Relaxed structures: Ti8Ir

Hydrostatic pressure was applied to Ti8Ir. The atoms and the lattice relaxed at each pressure.

Ti8Ir (I4/mmm), at 4 GPa, relaxed in r2SCAN (VASP):
{"group": "I4/mmm", "cell": {"a": 9.752, "c": 3.03}, "sites": [["Ir", "2a", 0, 0, 0], ["Ti", "8h", 0.1606, 0.1606, 0.5], ["Ti", "8i", 0, 0.3352, 0]]}

Ti8Ir (I4/mmm), at 4 GPa, relaxed in PBEsol (VASP):
{"group": "I4/mmm", "cell": {"a": 9.658, "c": 2.976}, "sites": [["Ir", "2a", 0, 0, 0], ["Ti", "8h", 0.1613, 0.1613, 0.5], ["Ti", "8i", 0, 0.334, 0]]}

Ti8Ir (I4/mmm), at 8 GPa, relaxed in r2SCAN (VASP):
{"group": "I4/mmm", "cell": {"a": 9.67, "c": 3.003}, "sites": [["Ir", "2a", 0, 0, 0], ["Ti", "8h", 0.1612, 0.1612, 0.5], ["Ti", "8i", 0, 0.3351, 0]]}

Ti8Ir (I4/mmm), at 8 GPa, relaxed in PBEsol (VASP):
{"group": "I4/mmm", "cell": {"a": 9.577, "c": 2.951}, "sites": [["Ir", "2a", 0, 0, 0], ["Ti", "8h", 0.1619, 0.1619, 0.5], ["Ti", "8i", 0, 0.334, 0]]}

Ti8Ir (I4/mmm), at 12 GPa, relaxed in r2SCAN (VASP):
{"group": "I4/mmm", "cell": {"a": 9.596, "c": 2.978}, "sites": [["Ir", "2a", 0, 0, 0], ["Ti", "8h", 0.1617, 0.1617, 0.5], ["Ti", "8i", 0, 0.3349, 0]]}

Ti8Ir (I4/mmm), at 12 GPa, relaxed in PBEsol (VASP):
{"group": "I4/mmm", "cell": {"a": 9.503, "c": 2.928}, "sites": [["Ir", "2a", 0, 0, 0], ["Ti", "8h", 0.1624, 0.1624, 0.5], ["Ti", "8i", 0, 0.3339, 0]]}
